Hexagonal CaMnS3 from first principles

CaMnS3 was modelled from SrMnS3 (P63mc; itself made from BaMnO3 by substitution) by replacing Sr by Ca.

We optimised the atoms and lattice with plane-wave PBE in VASP, keeping the symmetry. For comparison we relaxed it with the machine-learned potential MACE-MPA-0.

Computing times, on virtual CPUs of a shared server
Method | k-points | One run
PBE (VASP) | 6×6×6 | 4.9 min on 2 CPUs
r2SCAN (VASP) | 6×6×6 | 6 min on 4 CPUs
MACE-MPA-0 | n/a | under 1 s on 1 CPU
One run is the wall time to compute the 10-atom cell from scratch, at fixed geometry with those k-points, plus any analysis of its bands, orbitals and charges, which differs between methods.

A machine-learned potential finds that this structure, once disturbed, distorts and gains at least 99 meV per atom. The density of states is a broadened average over interpolated bands, and can be 20% or more from the value at the Fermi level itself. The orbitals' densities at the program's own Fermi level add up to more than the PBE density of states. Two such values in three are over 10% too low, and some by half. The formation energy's elemental references include antiferromagnetic fcc Mn and the S8 molecule. The spins were started parallel, and another order may lie lower.

The crystal is hexagonal (P63mc). Its primitive cell in JSON:
{"lattice_angstrom": [[6.4064, 0.0, 0.0], [-3.2032, 5.5481, 0.0], [0.0, 0.0, 5.7569]], "species": ["S", "S", "S", "S", "S", "S", "Mn", "Mn", "Ca", "Ca"], "fractional": [[0.1652, 0.8348, 0.6971], [0.1652, 0.3305, 0.6971], [0.6695, 0.8348, 0.6971], [0.8348, 0.1652, 0.1971], [0.8348, 0.6695, 0.1971], [0.3305, 0.1652, 0.1971], [0.0, 0.0, 0.4546], [0.0, 0.0, 0.9546], [0.6667, 0.3333, 0.8004], [0.3333, 0.6667, 0.3004]]}

Property | Method and value
Formation energy (eV/atom) | PBE gives −0.977, MACE-MPA-0 gives −0.996
Spin moment per atom (μB) | PBE gives 0.59
Volume per atom (Å³) | PBE gives 20.46, MACE-MPA-0 gives 20.15
Density of states at E_F (states/eV per atom) | PBE gives 0.17

It has no band gap in PBE, and the states at the Fermi level are mainly S p and Mn d.

At 0 K, MACE-MPA-0 finds it unstable, with imaginary vibration at the zone centre (down to 118i cm⁻¹).